Relaxed structures: KBa2BiO5

In KBa2BiO5, one O atom in 20 (next to 1 Bi) was replaced by N, P or S. All runs used one cell of 36 atoms, in which the atoms and the lattice relaxed.

KBa2BiO5 (Immm), relaxed in r2SCAN+D3(BJ)-ATM:
{"group": "Immm", "cell": {"a": 4.265, "b": 6.448, "c": 12.206}, "sites": [["Ba", "4j", 0, 0.5, 0.2236], ["Bi", "2c", 0, 0, 0.5], ["K", "2a", 0, 0, 0], ["O", "2d", 0, 0.5, 0], ["O", "8l", 0, 0.2212, 0.3727]]}

N substituting for O (next to 1 Bi) in KBa2BiO5 (Immm), 1 in 20, spin-polarized, relaxed in HSE06:
36
Lattice="4.2899 6.4814 -0.013 -4.2899 6.4814 -0.013 -4.2899 -0.0247 12.1888" pbc="T T T"
O 0.017 3.135 0.02
Bi -2.145 3.225 0.027
K 0.101 6.572 -0.008
K 4.189 6.572 -0.008
O -0.017 9.617 0.007
Bi -2.145 9.697 0
O 2.145 8.201 1.436
O -2.145 8.262 1.53
O 2.145 4.615 1.581
O -2.145 4.555 1.667
Ba 0.01 3.219 2.728
Ba -0.01 9.7 2.715
Ba -2.145 6.464 3.357
Ba 2.145 6.458 3.367
O -4.273 5.045 4.543
O -0.017 5.045 4.543
O -4.319 7.87 4.515
O 0.029 7.87 4.515
K -2.145 3.259 6.06
Bi -4.287 6.471 6.072
O -2.145 6.526 6.077
Bi -0.003 6.471 6.072
K -2.145 9.71 6.102
O -2.145 12.897 6.056
O -4.263 5.072 7.634
O -0.027 5.072 7.634
O -4.312 7.902 7.604
O 0.022 7.902 7.604
Ba -6.435 6.527 8.737
Ba -2.145 6.479 8.788
Ba -4.244 3.237 9.465
Ba -4.336 9.718 9.452
O -2.145 8.408 10.49
O -6.435 8.305 10.586
N -6.435 4.699 10.695
O -2.145 4.661 10.688

N substituting for O (next to 1 Bi) in KBa2BiO5 (Immm), 1 in 20, spin-polarized, relaxed in PBEsol:
36
Lattice="4.2897 6.4335 -0.0069 -4.2897 6.4335 -0.0069 -4.2897 -0.0129 12.1791" pbc="T T T"
K -0.053 0.125 0.019
O 0.016 3.075 0.023
Bi -2.145 3.226 0.027
K 0.053 6.558 0.012
O -0.016 9.509 0.016
Bi -2.145 9.629 0.016
O 2.145 8.142 1.47
O 2.145 4.609 1.605
O -2.145 8.19 1.574
O -2.145 4.576 1.677
Ba -0.006 3.205 2.726
Ba 0.006 9.639 2.72
Ba -2.145 6.44 3.378
Ba 2.145 6.411 3.371
O -4.197 4.998 4.52
O -0.093 4.998 4.52
O -4.398 7.843 4.502
O 0.108 7.843 4.502
K -2.145 3.224 6.063
Bi -4.288 6.429 6.074
Bi -0.002 6.429 6.074
O -2.145 6.695 6.085
K -2.145 9.646 6.115
O -2.145 12.6 6.067
O -4.184 5.018 7.65
O -0.106 5.018 7.65
O -4.391 7.866 7.627
O 0.101 7.866 7.627
Ba -6.435 6.452 8.74
Ba -2.145 6.444 8.783
Ba -4.358 9.648 9.45
Ba -4.222 3.215 9.457
O -2.145 8.366 10.446
N -6.435 4.624 10.608
O -6.435 8.202 10.589
O -2.145 4.654 10.656

N substituting for O (next to 1 Bi) in KBa2BiO5 (Immm), 1 in 20, spin-polarized, relaxed in r2SCAN:
36
Lattice="4.2979 6.4749 -0.0119 -4.2979 6.4749 -0.0119 -4.2979 -0.0223 12.2719" pbc="T T T"
O 0.016 3.121 0.019
Bi -2.149 3.229 0.027
K 0.083 6.566 0
K 4.215 6.566 0
O -0.016 9.596 0.007
Bi -2.149 9.688 0.003
O 2.149 8.193 1.461
O 2.149 4.63 1.589
O -2.149 8.246 1.551
O -2.149 4.581 1.669
Ba 0.004 3.218 2.745
Ba -0.004 9.693 2.734
Ba -2.149 6.467 3.386
Ba 2.149 6.452 3.39
O -4.348 7.88 4.549
O 0.05 7.88 4.549
O -4.259 5.029 4.57
O -0.039 5.029 4.57
K -2.149 3.25 6.102
Bi -4.295 6.465 6.115
Bi -0.003 6.465 6.115
O -2.149 6.577 6.122
K -2.149 9.699 6.145
O -2.149 12.829 6.098
O -4.252 5.052 7.687
O -0.046 5.052 7.687
O -4.339 7.908 7.66
O 0.041 7.908 7.66
Ba -6.447 6.513 8.797
Ba -2.149 6.475 8.851
Ba -4.246 3.233 9.528
Ba -4.35 9.708 9.516
O -2.149 8.395 10.561
O -6.447 8.273 10.666
N -6.447 4.703 10.758
O -2.149 4.668 10.753

N substituting for O (next to 1 Bi) in KBa2BiO5 (Immm), 1 in 20, spin-polarized, relaxed in r2SCAN+D3(BJ)-ATM:
36
Lattice="4.2833 6.4417 -0.0115 -4.2833 6.4417 -0.0115 -4.2833 -0.0215 12.2596" pbc="T T T"
O 0.016 3.11 0.018
Bi -2.142 3.213 0.028
K 0.085 6.516 0.002
K 4.199 6.516 0.002
Bi -2.142 9.638 0.001
O -0.016 9.552 0.007
O 2.142 8.148 1.461
O -2.142 8.199 1.547
O 2.142 4.615 1.582
O -2.142 4.566 1.665
Ba 0.01 3.202 2.742
Ba -0.01 9.644 2.731
Ba -2.142 6.432 3.384
Ba 2.142 6.425 3.386
O -4.303 7.849 4.548
O 0.02 7.849 4.548
O -4.277 5 4.566
O -0.006 5 4.566
K -2.142 3.231 6.095
Bi -4.281 6.433 6.109
Bi -0.003 6.433 6.109
O -2.142 6.463 6.117
K -2.142 9.653 6.138
O -2.142 12.844 6.092
O -4.269 5.019 7.678
O -0.014 5.019 7.678
O -4.293 7.873 7.653
O 0.009 7.873 7.653
Ba -2.142 6.437 8.844
Ba -6.425 6.485 8.789
Ba -4.238 3.216 9.518
Ba -4.329 9.658 9.507
O -2.142 8.346 10.555
N -6.425 4.688 10.749
O -2.142 4.651 10.743
O -6.425 8.226 10.657

P substituting for O (next to 1 Bi) in KBa2BiO5 (Immm), 1 in 20, spin-polarized, relaxed in HSE06:
36
Lattice="4.3283 6.5673 -0.0465 -4.3283 6.5673 -0.0465 -4.3283 -0.0874 12.241" pbc="T T T"
Bi -2.164 9.786 -0.062
O 0.026 3.071 0.013
K 0.415 6.672 -0.035
K 3.913 6.672 -0.035
O -0.026 9.638 -0.034
Bi 2.164 9.726 0.071
O 2.164 8.152 1.368
O -2.164 8.334 1.461
O 2.164 4.621 1.567
O -2.164 4.335 1.915
Ba -0.08 9.762 2.705
Ba 0.08 3.194 2.752
Ba -2.164 6.471 3.281
Ba 2.164 6.488 3.364
O -4.238 7.875 4.45
O -0.091 7.875 4.45
O -4.422 5.051 4.556
O 0.093 5.051 4.556
O -2.164 0.155 6.041
K -2.164 3.391 5.978
O -2.164 6.314 6.043
Bi -4.308 6.519 6.035
Bi -0.021 6.519 6.035
K -2.164 9.825 6.104
O -4.23 7.996 7.539
O -0.098 7.996 7.539
O -4.396 5.157 7.638
O 0.068 5.157 7.638
Ba -6.492 6.79 8.56
Ba -2.164 6.514 8.772
Ba -4.299 3.258 9.497
Ba -4.357 9.825 9.45
O -6.492 8.51 10.433
O -2.164 8.497 10.473
O -2.164 4.693 10.767
P -6.492 5.223 11.06

P substituting for O (next to 1 Bi) in KBa2BiO5 (Immm), 1 in 20, spin-polarized, relaxed in PBEsol:
36
Lattice="4.3278 6.4962 -0.0427 -4.3278 6.4962 -0.0427 -4.3278 -0.0795 12.2316" pbc="T T T"
Bi -2.164 9.673 -0.061
O 0.028 3.014 0.001
K 0.432 6.591 -0.025
K 3.896 6.591 -0.025
O -0.028 9.51 -0.042
Bi 2.164 9.641 0.071
O 2.164 8.06 1.4
O -2.164 8.231 1.506
O 2.164 4.614 1.569
O -2.164 4.32 1.938
Ba 0.085 3.171 2.74
Ba -0.085 9.667 2.697
Ba -2.164 6.416 3.3
Ba 2.164 6.437 3.366
O -4.203 7.834 4.446
O -0.125 7.834 4.446
O -4.466 4.99 4.526
O 0.138 4.99 4.526
O -2.164 0.296 6.029
K -2.164 3.284 5.964
Bi -4.308 6.453 6.038
Bi -0.02 6.453 6.038
O -2.164 6.143 6.05
K -2.164 9.705 6.102
O -4.192 7.928 7.574
O -0.136 7.928 7.574
O -4.446 5.073 7.651
O 0.118 5.073 7.651
Ba -6.492 6.706 8.548
Ba -2.164 6.43 8.771
Ba -4.34 9.719 9.446
Ba -4.316 3.223 9.489
O -6.492 8.377 10.41
O -2.164 8.399 10.44
O -2.164 4.66 10.719
P -6.492 5.237 11.061

P substituting for O (next to 1 Bi) in KBa2BiO5 (Immm), 1 in 20, spin-polarized, relaxed in r2SCAN:
36
Lattice="4.3342 6.5575 -0.0455 -4.3342 6.5575 -0.0455 -4.3342 -0.0849 12.3231" pbc="T T T"
Bi -2.167 9.77 -0.065
O 0.025 3.051 0.008
K 0.429 6.664 -0.022
K 3.905 6.664 -0.022
O -0.025 9.609 -0.038
Bi 2.167 9.722 0.07
O 2.167 8.152 1.404
O -2.167 8.314 1.481
O 2.167 4.641 1.567
O -2.167 4.36 1.916
Ba -0.08 9.75 2.72
Ba 0.08 3.193 2.766
Ba -2.167 6.469 3.311
Ba 2.167 6.488 3.387
O -4.227 7.892 4.493
O -0.107 7.892 4.493
O -4.441 5.042 4.574
O 0.107 5.042 4.574
K -2.167 3.338 6.013
O -2.167 0.217 6.076
O -2.167 6.259 6.089
Bi -4.312 6.509 6.078
Bi -0.022 6.509 6.078
K -2.167 9.789 6.139
O -4.216 7.993 7.603
O -0.118 7.993 7.603
O -4.425 5.129 7.687
O 0.091 5.129 7.687
Ba -6.501 6.778 8.614
Ba -2.167 6.49 8.84
Ba -4.353 9.808 9.51
Ba -4.316 3.25 9.556
O -6.501 8.483 10.499
O -2.167 8.462 10.554
O -2.167 4.699 10.827
P -6.501 5.248 11.137

P substituting for O (next to 1 Bi) in KBa2BiO5 (Immm), 1 in 20, spin-polarized, relaxed in r2SCAN+D3(BJ)-ATM:
36
Lattice="4.3169 6.5227 -0.0451 -4.3169 6.5227 -0.0451 -4.3169 -0.0838 12.3083" pbc="T T T"
Bi -2.158 9.717 -0.067
O 0.025 3.034 0.006
K 0.427 6.624 -0.014
K 3.89 6.624 -0.014
O -0.025 9.557 -0.039
Bi 2.158 9.675 0.067
O 2.158 8.112 1.408
O -2.158 8.261 1.476
O 2.158 4.622 1.562
O -2.158 4.348 1.909
Ba -0.079 9.699 2.716
Ba 0.079 3.177 2.761
Ba -2.158 6.437 3.309
Ba 2.158 6.457 3.382
O -4.208 7.859 4.492
O -0.109 7.859 4.492
O -4.429 5.011 4.569
O 0.112 5.011 4.569
K -2.158 3.301 6.005
O -2.158 0.231 6.067
O -2.158 6.213 6.084
Bi -4.295 6.475 6.072
Bi -0.022 6.475 6.072
K -2.158 9.738 6.13
O -4.194 7.957 7.594
O -0.123 7.957 7.594
O -4.415 5.095 7.677
O 0.098 5.095 7.677
Ba -6.475 6.743 8.603
Ba -2.158 6.452 8.834
Ba -4.302 3.234 9.542
Ba -4.332 9.757 9.497
O -6.475 8.431 10.488
O -2.158 8.411 10.543
O -2.158 4.679 10.814
P -6.475 5.234 11.123

S substituting for O (next to 1 Bi) in KBa2BiO5 (Immm), 1 in 20, relaxed in HSE06:
36
Lattice="4.2959 6.595 -0.069 -4.2959 6.595 -0.069 -4.2959 -0.1297 12.2122" pbc="T T T"
K 0.265 6.739 -0.07
K 4.031 6.739 -0.07
O 0.002 9.725 -0.071
Bi -2.148 9.865 -0.103
O -0.002 3.13 -0.002
Bi 2.148 9.741 0.041
O 2.148 8.165 1.36
O -2.148 8.376 1.396
O 2.148 4.616 1.571
O -2.148 4.326 1.853
Ba 0.079 3.182 2.746
Ba -0.079 9.777 2.677
Ba -2.148 6.477 3.237
Ba 2.148 6.502 3.319
O -4.19 7.891 4.42
O -0.106 7.891 4.42
O -4.38 5.062 4.514
O 0.084 5.062 4.514
O -2.148 0.144 6.039
K -2.148 3.407 5.979
O -2.148 6.31 5.998
Bi -4.276 6.527 6.002
Bi -0.02 6.527 6.002
K -2.148 9.822 6.049
O -4.183 7.997 7.511
O -0.113 7.997 7.511
O -4.351 5.155 7.595
O 0.055 5.155 7.595
Ba -6.444 6.778 8.565
Ba -2.148 6.506 8.747
Ba -4.297 3.261 9.447
Ba -4.295 9.856 9.378
O -6.444 8.546 10.39
O -2.148 8.439 10.494
O -2.148 4.698 10.733
S -6.444 5.083 10.913

S substituting for O (next to 1 Bi) in KBa2BiO5 (Immm), 1 in 20, relaxed in PBEsol:
36
Lattice="4.2939 6.5394 -0.0661 -4.2939 6.5394 -0.0661 -4.2939 -0.1233 12.193" pbc="T T T"
K 0.283 6.675 -0.066
K 4.011 6.675 -0.066
O -0.001 9.615 -0.077
O 0.001 3.076 -0.011
Bi 2.147 9.668 0.046
O 2.147 8.08 1.383
O -2.147 8.289 1.427
O 2.147 4.613 1.581
O -2.147 4.311 1.881
Ba 0.088 3.163 2.735
Ba -0.088 9.702 2.669
Ba -2.147 6.43 3.242
Ba 2.147 6.462 3.321
O -4.148 7.857 4.405
O -0.146 7.857 4.405
O -4.43 5.008 4.487
O 0.136 5.008 4.487
O -2.147 0.299 6.022
K -2.147 3.298 5.958
O -2.147 6.136 5.996
Bi -4.274 6.475 5.999
Bi -0.02 6.475 5.999
K -2.147 9.736 6.04
O -4.139 7.952 7.533
O -0.155 7.952 7.533
O -4.406 5.093 7.612
O 0.112 5.093 7.612
Ba -6.441 6.73 8.548
Ba -2.147 6.439 8.74
Ba -4.313 3.235 9.431
Ba -4.275 9.774 9.365
O -6.441 8.47 10.341
O -2.147 8.358 10.453
O -2.147 4.699 10.694
S -6.441 5.083 10.9
Bi -6.441 9.661 12.087

S substituting for O (next to 1 Bi) in KBa2BiO5 (Immm), 1 in 20, relaxed in r2SCAN:
36
Lattice="4.3016 6.5888 -0.068 -4.3016 6.5888 -0.068 -4.3016 -0.1268 12.2919" pbc="T T T"
K 0.279 6.728 -0.059
K 4.023 6.728 -0.059
O 0.002 9.703 -0.073
O -0.002 3.115 -0.005
Bi 2.151 9.739 0.043
O 2.151 8.162 1.388
O -2.151 8.36 1.415
O 2.151 4.639 1.572
O -2.151 4.346 1.862
Ba -0.082 9.771 2.693
Ba 0.082 3.182 2.761
Ba -2.151 6.475 3.262
Ba 2.151 6.506 3.343
O -4.407 5.053 4.536
O 0.105 5.053 4.536
O -4.177 7.907 4.458
O -0.124 7.907 4.458
K -2.151 3.345 6.013
O -2.151 6.248 6.042
Bi -4.28 6.522 6.044
Bi -0.021 6.522 6.044
O -2.151 0.217 6.073
K -2.151 9.803 6.085
O -4.385 5.135 7.648
O 0.083 5.135 7.648
O -4.167 8.002 7.569
O -0.135 8.002 7.569
Ba -6.452 6.779 8.618
Ba -2.151 6.489 8.812
Ba -4.291 9.845 9.436
Ba -4.312 3.257 9.504
O -6.452 8.531 10.454
O -2.151 8.415 10.567
O -2.151 4.713 10.795
S -6.452 5.104 10.986
Bi -6.452 9.73 12.186

S substituting for O (next to 1 Bi) in KBa2BiO5 (Immm), 1 in 20, relaxed in r2SCAN+D3(BJ)-ATM:
36
Lattice="4.285 6.5547 -0.0672 -4.285 6.5547 -0.0672 -4.285 -0.1249 12.2773" pbc="T T T"
K 0.285 6.679 -0.051
K 4 6.679 -0.051
O 0.001 9.655 -0.073
O -0.001 3.101 -0.006
Bi 2.142 9.691 0.042
O 2.142 8.119 1.389
O -2.142 8.311 1.412
O 2.142 4.624 1.566
O -2.142 4.332 1.858
Ba -0.082 9.721 2.69
Ba 0.082 3.167 2.758
Ba -2.142 6.443 3.258
Ba 2.142 6.476 3.34
O -4.397 5.023 4.533
O 0.112 5.023 4.533
O -4.157 7.874 4.456
O -0.128 7.874 4.456
K -2.142 3.307 6.002
O -2.142 6.199 6.036
Bi -4.264 6.488 6.038
Bi -0.021 6.488 6.038
O -2.142 0.236 6.065
K -2.142 9.759 6.077
O -4.378 5.104 7.639
O 0.093 5.104 7.639
O -4.144 7.967 7.559
O -0.141 7.967 7.559
Ba -6.427 6.747 8.608
Ba -2.142 6.453 8.805
Ba -4.271 9.796 9.423
Ba -4.299 3.241 9.49
O -6.427 8.486 10.441
O -2.142 8.368 10.556
O -2.142 4.698 10.784
S -6.427 5.089 10.976
Bi -6.427 9.681 12.17
